Crystal record: Au3AgSn3 (Cm)

Au3AgSn3 was derived from Ni3AgSn3 (Cm; itself made from Ni3Sn4 by substitution) by replacing Ni by Au.

We optimised the atoms and lattice with plane-wave PBEsol in VASP, keeping the symmetry. For comparison we relaxed it with the machine-learned potential PET-OMat-S.

Computing times, on virtual CPUs of a shared Intel Xeon server
Method | k-points | One run
PBEsol (VASP) | 10×10×8 | 84 s on 12 CPUs
r2SCAN (VASP) | 10×10×8 | 7.7 min on 12 CPUs
PET-OMat-S | n/a | under 1 s on 1 CPU
One run is the wall time to compute the 7-atom cell from scratch, at fixed geometry with those k-points, plus any analysis of its bands, orbitals and charges, which differs between methods.

The density of states is a broadened average over interpolated bands, and can be 20% or more from the value at the Fermi level itself.

{"space_group": "Cm (No. 8)", "abc_angstrom": [13.154, 4.307, 5.589], "angles": [90, 107.94, 90], "sites": [["Au", "2a", 0.0017, 0, 0.012], ["Au", "2a", 0.2194, 0, 0.2989], ["Au", "2a", 0.7794, 0, 0.6862], ["Ag", "2a", 0.5663, 0, 0.35], ["Sn", "2a", 0.439, 0, 0.6792], ["Sn", "2a", 0.1566, 0, 0.7643], ["Sn", "2a", 0.8376, 0, 0.2094]]}

Property | Method and value
Formation energy (eV/atom) | PBEsol gives −0.102, PET-OMat-S gives −0.108
Volume per atom (Å³) | PBEsol gives 21.52, PET-OMat-S gives 22.84
Bulk modulus (GPa) | PET-OMat-S gives 72
Density of states at E_F (states/eV per atom) | PBEsol gives 0.35

It has no band gap in PBEsol.

At 0 K, PET-OMat-S finds no imaginary vibration in a supercell of 56 atoms.